Computed properties of CoPt3Fe12 (P4/mmm)

CoPt3Fe12 was built from CoPt3Ni12 (P4/mmm) by replacing Ni by Fe.

How was it computed?
Structure relaxed by PBEsol in the program VASP. Also run on that structure: r2SCAN (VASP). Relaxed separately: the machine-learned potential PET-OMat-S.

Computing times, on virtual CPUs of a shared Intel Xeon server
Method | k-points | One run
PBEsol (VASP) | 9×9×2 | not given
r2SCAN (VASP) | 9×9×2 | not given
TM (VASP) | 9×9×2 | not given
PET-OMat-S | n/a | under 1 s on 1 CPU
PBEsol+DMFT (w2dynamics) | 10×10×4 | 21 min on 16 CPUs
One run is the wall time to compute the 16-atom cell from scratch, at fixed geometry with those k-points, plus any analysis of its bands, orbitals and charges, which differs between methods. DMFT's k-points and times are for primitive cells, which can have fewer atoms, and one run covers its bands and all the iterations of its loop.

The cell's proportions changed by 30% as it relaxed. The spins were started parallel, and another order may lie lower.

Where are the atoms?
The crystal is tetragonal (P4/mmm). Its primitive cell in extended XYZ format, in Å:
16
Lattice="3.9912 0 0 0 3.9912 0 0 0 12.2332" pbc="T T T"
Co 0 0 0
Fe 1.996 1.996 0
Fe 1.996 1.996 6.117
Fe 1.996 1.996 2.966
Fe 1.996 1.996 9.267
Fe 0 1.996 1.386
Fe 0 1.996 10.847
Fe 1.996 0 1.386
Fe 1.996 0 10.847
Fe 0 1.996 4.527
Fe 0 1.996 7.706
Fe 1.996 0 4.527
Fe 1.996 0 7.706
Pt 0 0 6.117
Pt 0 0 2.925
Pt 0 0 9.308

What is known of its stability?
At 0 K, PET-OMat-S finds it unstable, with imaginary vibration in a supercell of 64 atoms (down to 62i cm⁻¹).

What does the calculation predict?
Method | Formation energy (eV/atom) | Spin moment per atom (μB) | Volume per atom (Å³) | Bulk modulus (GPa)
PBEsol | −0.027 | 2.22 | 12.18 | n/a
PET-OMat-S | −0.061 | n/a | 12.72 | 166
r2SCAN | n/a | 2.31 | n/a | n/a

It has no band gap in PBEsol, and the states at the Fermi level are mainly Fe d. The force field EAM disagrees on the bulk modulus, giving 225 GPa. Dynamical mean-field theory (PBEsol+DMFT in w2dynamics; U = 7.3 eV and J = 0.88 eV on Co d; U = 6.6 eV and J = 0.82 eV on Fe d) describes the paramagnet at 600 K. Such results depend on U and J. The paramagnet is a bad metal, in which d electrons of Fe scatter too strongly to form quasiparticles, so it has no mass enhancement. It has unscreened d moments of up to 2.3 μB.